Relaxed structures: ZrO2

The amount of Ca in ZrO2 was varied, by putting it in place of one Zr atom in cells of 24 and 12 atoms. In each cell the atoms and the lattice relaxed.

Ca substituting for Zr in ZrO2 (Pca21), 12.5% Ca, spin-polarized, relaxed in r2SCAN:
24
Lattice="0.0082 5.1466 5.1606 0.0212 -5.2338 5.247 5.2326 -5.1966 0.0586" pbc="T T T"
O 1.353 -0.162 1.293
O 4.014 -5.057 1.39
O 3.248 -2.441 1.736
O 0.953 -2.794 1.981
Zr 5.093 -6.344 2.697
Zr 2.475 -4.121 2.687
O 3.766 -5.157 3.948
O 1.334 -0.314 3.865
O 4.366 -2.191 4.315
O 4.605 -7.491 4.523
O 1.881 -2.993 4.566
Zr 2.782 -1.195 5.195
Zr 2.745 -6.398 5.284
Zr 0.14 -4.042 5.287
Ca 0.116 1.227 5.252
O 1.463 -0.294 6.627
O 3.958 -5.219 6.673
O 3.534 -2.437 7.008
O 0.691 -2.991 7.096
Zr 2.498 -4.044 7.84
Zr 5.083 -6.46 7.893
O 3.857 -4.948 9.231
O 1.173 -0.232 9.156
O 2.033 -2.872 9.512

Ca substituting for Zr in ZrO2 (Pca21), 12.5% Ca, spin-polarized, relaxed in PBEsol:
24
Lattice="0.0177 5.1209 5.1391 0.0182 -5.1852 5.2028 5.2086 -5.1531 0.0505" pbc="T T T"
O 1.343 -0.177 1.289
O 3.991 -4.997 1.36
O 3.293 -2.392 1.745
O 0.88 -2.805 1.998
Zr 5.063 -6.298 2.674
Zr 2.456 -4.06 2.652
O 1.338 -0.304 3.843
O 3.748 -5.094 3.908
O 4.38 -2.159 4.304
O 4.577 -7.397 4.508
O 1.928 -2.974 4.525
Zr 2.744 -6.353 5.223
Zr 0.147 -3.985 5.224
Zr 2.777 -1.168 5.162
Ca 0.128 1.217 5.22
O 3.928 -5.132 6.613
O 1.454 -0.286 6.581
O 0.711 -2.953 7.038
O 3.488 -2.377 6.973
Zr 5.056 -6.377 7.811
Zr 2.466 -4.026 7.779
O 1.177 -0.217 9.097
O 3.851 -4.898 9.152
O 2.008 -2.854 9.461

Ca substituting for Zr in ZrO2 (Pca21), 25% Ca, spin-polarized, relaxed in r2SCAN:
12
Lattice="-0.0411 5.2389 -0.0864 0.039 -0.087 5.3021 5.2316 -0.0428 0.0432" pbc="T T T"
Ca 0.1 1.268 0.045
O 1.302 4.963 1.29
O 3.888 0.016 1.391
O 3.435 2.727 1.839
O 0.796 2.314 2.088
Zr 5.025 4.036 2.594
Zr 2.451 1.026 2.66
O 3.803 0.075 3.937
O 1.229 4.887 3.869
O 2.195 2.223 4.47
O 4.463 3.023 4.499
Zr 2.707 4.058 5.179

Ca substituting for Zr in ZrO2 (Pca21), 25% Ca, spin-polarized, relaxed in PBEsol:
12
Lattice="-0.0365 5.1933 -0.0392 0.0266 -0.0395 5.2456 5.2238 -0.0378 0.0303" pbc="T T T"
Ca 0.101 1.26 0.049
O 1.316 4.942 1.334
O 3.895 0.049 1.374
O 3.404 2.749 1.785
O 0.8 2.312 2.079
Zr 2.452 1.07 2.608
Zr 5.002 4.006 2.601
O 3.785 0.132 3.915
O 1.226 4.844 3.893
O 2.155 2.222 4.424
O 4.441 3.044 4.445
Zr 2.718 4.048 5.198
